Relaxed structures: Pb2Si

In Pb2Si at 4 GPa, every Si atom was replaced by C or Sn. Each began in the structure of Pb2Si, and the atoms and the lattice relaxed at 4 GPa within its symmetry.

Pb2Si (Imm2), at 4 GPa, relaxed in LAK (VASP):
{"group": "Imm2", "cell": {"a": 4.451, "b": 13.554, "c": 6.504}, "sites": [["Pb", "2a", 0, 0, 0.7929], ["Pb", "2b", 0, 0.5, 0.9917], ["Pb", "4d", 0, 0.3182, 0.732], ["Si", "4d", 0, 0.1692, 0.0007]]}

Pb2Si (Imm2), at 4 GPa, relaxed in LDA (CP2K):
{"group": "Imm2", "cell": {"a": 4.29, "b": 12.941, "c": 6.142}, "sites": [["Pb", "2a", 0, 0, 0.7822], ["Pb", "2b", 0, 0.5, 0.9941], ["Pb", "4d", 0, 0.3212, 0.7355], ["Si", "4d", 0, 0.1683, 0.0014]]}

Pb2C (Imm2), at 4 GPa, relaxed in PBEsol (VASP) (doubtful):
{"group": "Imm2", "cell": {"a": 3.636, "b": 12.479, "c": 6.013}, "sites": [["C", "4d", 0, 0.3224, 0.9928], ["Pb", "2a", 0, 0, 0.9692], ["Pb", "2b", 0, 0.5, 0.8714], ["Pb", "4d", 0, 0.2021, 0.7119]]}

Pb2C (Imm2), at 4 GPa, relaxed in LAK (VASP):
{"group": "Imm2", "cell": {"a": 3.81, "b": 12.585, "c": 6.262}, "sites": [["C", "4d", 0, 0.1763, 0.9954], ["Pb", "2a", 0, 0, 0.8597], ["Pb", "2b", 0, 0.5, 0.9776], ["Pb", "4d", 0, 0.2994, 0.711]]}

Pb2C (Imm2), at 4 GPa, relaxed in LDA (CP2K):
{"group": "Imm2", "cell": {"a": 3.555, "b": 12.401, "c": 5.764}, "sites": [["C", "4d", 0, 0.1791, 0.9918], ["Pb", "2a", 0, 0, 0.8722], ["Pb", "2b", 0, 0.5, 0.9645], ["Pb", "4d", 0, 0.3008, 0.7148]]}
